Relaxed structures: Ni3Al5

The amount of Au in Ni3Al5 was varied, by putting it in place of one Ni atom (site 2 of 3) in cells of 32 and 16 atoms. In each cell the atoms and the lattice relaxed.

Au substituting for Ni (site 2 of 3) in Ni3Al5 (P4/mmm), 8.33% Au, relaxed in PBEsol (VASP):
{"group": "I4/mmm", "cell": {"a": 7.649, "c": 14.234}, "sites": [["Al", "8h", 0.241, 0.241, 0.5], ["Al", "16n", 0, 0.2483, 0.3619], ["Al", "16n", 0, 0.2557, 0.1384], ["Au", "2a", 0, 0, 0], ["Ni", "2b", 0, 0, 0.5], ["Ni", "4c", 0, 0.5, 0], ["Ni", "4d", 0, 0.5, 0.25], ["Ni", "4e", 0, 0, 0.2477], ["Ni", "8f", 0.25, 0.25, 0.25]]}

Au substituting for Ni (site 2 of 3) in Ni3Al5 (P4/mmm), 16.7% Au, relaxed in PBEsol (VASP):
{"group": "I4/mmm", "cell": {"a": 5.509, "c": 14.035}, "sites": [["Al", "4c", 0, 0.5, 0], ["Al", "16m", 0.2434, 0.2434, 0.3592], ["Au", "2a", 0, 0, 0], ["Ni", "2b", 0, 0, 0.5], ["Ni", "4d", 0, 0.5, 0.25], ["Ni", "4e", 0, 0, 0.2439]]}
